Relaxed structures: CsPb2Cl5

In CsPb2Cl5 at 3 GPa, every Cs atom was replaced by K or Rb. Each began in the structure of CsPb2Cl5, and the atoms and the lattice relaxed at 3 GPa within its symmetry.

KPb2Cl5 (I4/mcm), at 3 GPa, relaxed in PBEsol (GPAW):
{"group": "I4/mcm", "cell": {"a": 7.779, "c": 12.651}, "sites": [["Cl", "4c", 0, 0, 0], ["Cl", "16l", 0.1544, 0.3456, 0.3551], ["K", "4a", 0, 0, 0.25], ["Pb", "8h", 0.158, 0.342, 0]]}

RbPb2Cl5 (I4/mcm), at 3 GPa, relaxed in PBEsol (GPAW):
{"group": "I4/mcm", "cell": {"a": 7.813, "c": 12.946}, "sites": [["Cl", "4c", 0, 0, 0], ["Cl", "16l", 0.1528, 0.3472, 0.3588], ["Pb", "8h", 0.1592, 0.3408, 0], ["Rb", "4a", 0, 0, 0.25]]}
